Relaxed structures: MnFeS3

Films of MnFeS3 were cut with (010), (100) or (110) faces. Each has the bulk's composition, and bare surfaces. Indices refer to the conventional cell of the ordered crystal (P21/m). The in-plane lattice was held at the bulk's, and all atoms relaxed.

The (010) surface of MnFeS3 (P21/m), 11.3 Å film, spin-polarized, relaxed in PBEsol (doubtful):
35
Lattice="7.8586 0.0009 0 -1.1477 5.5667 0 0 0 22.6989" pbc="T T F"
S 7.577 0.981 6.27
S 4.733 2.888 6.346
S 2.845 0.177 6.511
Fe 3.075 4.094 7.022
Mn 5.628 4.765 7.067
Mn 1.079 0.577 7.953
Fe 3.681 1.728 8.021
S 1.795 2.836 8.081
S 5.165 0.01 8.196
S -0.689 4.057 8.345
S 2.708 0.258 9.682
S 7.552 1.341 9.692
S 4.732 2.678 9.721
Fe 2.939 3.93 9.653
Mn 5.561 4.835 9.719
Mn 1.124 0.775 11.349
Fe 3.668 1.684 11.349
S 1.881 2.975 11.349
S -0.839 4.243 11.349
S 3.958 5.357 11.349
S 2.708 0.258 13.017
S 7.552 1.341 13.007
S 4.732 2.678 12.978
Fe 2.939 3.93 13.046
Mn 5.561 4.835 12.98
S -0.689 4.057 14.354
S 5.165 0.01 14.502
S 1.795 2.836 14.618
Mn 1.079 0.577 14.746
Fe 3.681 1.728 14.678
Mn 5.628 4.765 15.632
Fe 3.075 4.094 15.677
S 2.845 0.177 16.188
S 7.577 0.981 16.429
S 4.733 2.888 16.353

The (100) surface of MnFeS3 (P21/m), 11.1 Å film, spin-polarized, relaxed in PBEsol:
20
Lattice="3.2338 0 0 0 7.8586 0 0 0 23.7223" pbc="T T F"
S 0.808 3.18 6.678
S 0.808 7.747 6.837
Mn 2.425 1.374 7.03
Fe 2.425 3.585 8.196
S 0.808 4.87 8.934
S 2.425 1.846 9.328
Fe 0.808 3.022 10.21
S 2.425 7.029 10.485
Mn 0.808 5.583 11.147
S 2.425 3.977 11.657
S 0.808 1.585 12.065
Mn 2.425 7.838 12.576
S 0.808 6.392 13.238
Fe 2.425 2.54 13.512
S 0.808 3.716 14.394
S 2.425 0.692 14.788
Fe 0.808 1.977 15.527
Mn 0.808 4.188 16.692
S 2.425 5.674 16.886
S 2.425 2.382 17.044

The (110) surface of MnFeS3 (P21/m), 11.2 Å film, spin-polarized, relaxed in PBEsol (doubtful):
40
Lattice="7.8586 0.0008 0 -1.1477 6.4378 0 0 0 23.9022" pbc="T T F"
Fe 3.274 4.918 6.948
S 5.185 0.423 7.056
S 4.846 3.629 7.138
Mn 0.821 0.879 7.22
S 6.813 5.421 7.811
S 7.419 2.452 7.895
S 2.642 1.482 8.263
S 1.814 4.546 8.381
Mn 6.663 0.511 8.821
Fe 3.681 3.345 8.921
Fe 2.907 6.369 8.992
Mn 1.077 2.666 9.602
S 5.091 1.847 9.913
S 4.536 5.16 9.914
S 0.244 0.827 10.572
S -0.392 4.014 10.629
S 2.011 6.186 11.047
S 2.758 3.019 11.125
Mn 6.67 2.178 11.689
Fe 3.685 5.075 11.932
Fe 4.174 1.42 11.97
Mn 1.189 4.317 12.213
S 5.101 3.476 12.778
S 5.849 0.309 12.856
S 0.393 2.48 13.274
S -0.243 5.667 13.331
S 3.323 1.334 13.988
S 2.769 4.648 13.99
Mn 6.782 3.829 14.3
Fe 4.952 0.126 14.911
Fe 4.178 3.15 14.981
Mn 1.196 5.984 15.081
S 6.046 1.949 15.521
S 5.217 5.013 15.64
S 0.44 4.043 16.007
S 1.046 1.074 16.091
Mn -0.82 5.615 16.682
S 3.013 2.866 16.765
S 2.674 6.072 16.846
Fe 4.585 1.577 16.954

The (110) surface of MnFeS3 (P21/m), 11.2 Å film, spin-polarized, relaxed in r2SCAN (doubtful):
40
Lattice="8.4147 -0.0086 0 -1.2365 6.5883 0 0 0 23.9022" pbc="T T F"
Fe 3.623 4.905 6.742
S 5.373 3.681 6.77
Mn 1.2 0.622 6.946
S 5.539 0.375 6.99
S -0.266 2.282 7.544
S 7.167 5.45 7.537
S 1.898 4.6 8.078
S 2.939 1.418 8.195
Mn 7.173 0.464 8.705
Fe 4.049 3.547 8.68
Fe 3.2 6.306 8.975
Mn 1.218 2.662 9.361
S 5.534 1.867 9.939
S 5.024 5.229 9.914
S 0.258 0.842 10.469
S -0.265 4.073 10.534
S 2.922 3.109 11.144
S 2.197 6.305 11.109
Mn 7.182 2.23 11.598
Fe 3.976 5.161 11.883
Fe 4.432 1.475 12.019
Mn 1.225 4.406 12.304
S 6.211 0.331 12.793
S 5.486 3.527 12.758
S 0.258 2.572 13.368
S -0.265 5.802 13.433
S 3.384 1.407 13.988
S 2.874 4.769 13.963
Mn 7.19 3.974 14.541
Fe 5.208 0.33 14.928
Fe 4.358 3.089 15.222
Mn 1.234 6.172 15.197
S 5.468 5.218 15.707
S 6.509 2.036 15.824
S 1.241 1.186 16.366
S 0.259 4.362 16.358
S 2.869 6.261 16.912
Mn 7.208 6.014 16.956
S 3.035 2.955 17.133
Fe 4.785 1.731 17.16
